Relaxed structures: PbGe2C

Biaxial strain was applied to PbGe2C in the (11-20) plane. Positive strain is tensile. Indices refer to the conventional cell of the ordered crystal (R3m). The atoms and the rest of the lattice relaxed, so that the only stress is the imposed one.

PbGe2C (R3m), relaxed in LDA (CP2K):
{"group": "R3m", "cell": {"a": 3.792, "c": 18.687}, "sites": [["C", "3a", 0, 0, 0.0084], ["Ge", "3a", 0, 0, 0.1128], ["Ge", "3a", 0, 0, 0.4936], ["Pb", "3a", 0, 0, 0.6352]]}

PbGe2C (R3m), -1.6% biaxial strain in the (11-20) plane, relaxed in PBEsol (VASP):
{"group": "Cm", "cell": {"a": 6.592, "b": 3.904, "c": 6.643, "beta": 109.32}, "sites": [["C", "2a", 0.4919, 0.5, 0.975], ["Ge", "2a", 0.0037, 0.5, 0.5203], ["Ge", "2a", 0.3875, 0.5, 0.6622], ["Pb", "2a", 0.3669, 0, 0.0925]]}

PbGe2C (R3m), -1.6% biaxial strain in the (11-20) plane, relaxed in LDA (CP2K):
{"group": "Cm", "cell": {"a": 6.463, "b": 3.822, "c": 6.497, "beta": 109.37}, "sites": [["C", "2a", 0.4926, 0.5, 0.9764], ["Ge", "2a", 0.0038, 0.5, 0.5191], ["Ge", "2a", 0.3868, 0.5, 0.6601], ["Pb", "2a", 0.3668, 0, 0.0944]]}

PbGe2C (R3m), -0.8% biaxial strain in the (11-20) plane, relaxed in PBEsol (VASP):
{"group": "Cm", "cell": {"a": 6.646, "b": 3.885, "c": 6.697, "beta": 109.32}, "sites": [["C", "2a", 0.4915, 0.5, 0.9741], ["Ge", "2a", 0.0053, 0.5, 0.5203], ["Ge", "2a", 0.3878, 0.5, 0.663], ["Pb", "2a", 0.3655, 0, 0.0926]]}

PbGe2C (R3m), -0.8% biaxial strain in the (11-20) plane, relaxed in LDA (CP2K):
{"group": "Cm", "cell": {"a": 6.516, "b": 3.806, "c": 6.549, "beta": 109.37}, "sites": [["C", "2a", 0.492, 0.5, 0.9756], ["Ge", "2a", 0.0052, 0.5, 0.5192], ["Ge", "2a", 0.387, 0.5, 0.6608], ["Pb", "2a", 0.3657, 0, 0.0944]]}

PbGe2C (R3m), +0.8% biaxial strain in the (11-20) plane, relaxed in PBEsol (VASP):
{"group": "Cm", "cell": {"a": 6.753, "b": 3.851, "c": 6.805, "beta": 109.32}, "sites": [["C", "2a", 0.4908, 0.5, 0.9723], ["Ge", "2a", 0.0081, 0.5, 0.5204], ["Ge", "2a", 0.388, 0.5, 0.6648], ["Pb", "2a", 0.3632, 0, 0.0926]]}

PbGe2C (R3m), +0.8% biaxial strain in the (11-20) plane, relaxed in LDA (CP2K):
{"group": "Cm", "cell": {"a": 6.621, "b": 3.779, "c": 6.655, "beta": 109.37}, "sites": [["C", "2a", 0.4913, 0.5, 0.9741], ["Ge", "2a", 0.0075, 0.5, 0.5194], ["Ge", "2a", 0.3872, 0.5, 0.6622], ["Pb", "2a", 0.364, 0, 0.0942]]}

PbGe2C (R3m), +1.6% biaxial strain in the (11-20) plane, relaxed in PBEsol (VASP):
{"group": "Cm", "cell": {"a": 6.806, "b": 3.835, "c": 6.859, "beta": 109.32}, "sites": [["C", "2a", 0.4905, 0.5, 0.9714], ["Ge", "2a", 0.0092, 0.5, 0.5204], ["Ge", "2a", 0.3881, 0.5, 0.6658], ["Pb", "2a", 0.3622, 0, 0.0924]]}

PbGe2C (R3m), +1.6% biaxial strain in the (11-20) plane, relaxed in LDA (CP2K):
{"group": "Cm", "cell": {"a": 6.674, "b": 3.765, "c": 6.708, "beta": 109.37}, "sites": [["C", "2a", 0.4909, 0.5, 0.9733], ["Ge", "2a", 0.0086, 0.5, 0.5196], ["Ge", "2a", 0.3872, 0.5, 0.6631], ["Pb", "2a", 0.3633, 0, 0.094]]}

PbGe2C (R3m), +1.6% biaxial strain in the (11-20) plane, other dimensions held, relaxed in PBEsol (VASP):
{"group": "Cm", "cell": {"a": 6.806, "b": 3.868, "c": 6.859, "beta": 109.32}, "sites": [["C", "2a", 0.4904, 0.5, 0.9714], ["Ge", "2a", 0.0086, 0.5, 0.521], ["Ge", "2a", 0.3882, 0.5, 0.6655], ["Pb", "2a", 0.3628, 0, 0.0921]]}

PbGe2C (R3m), +1.6% biaxial strain in the (11-20) plane, other dimensions held, relaxed in LDA (CP2K):
{"group": "Cm", "cell": {"a": 6.674, "b": 3.792, "c": 6.708, "beta": 109.37}, "sites": [["C", "2a", 0.4909, 0.5, 0.9733], ["Ge", "2a", 0.0081, 0.5, 0.52], ["Ge", "2a", 0.3874, 0.5, 0.6629], ["Pb", "2a", 0.3636, 0, 0.0938]]}
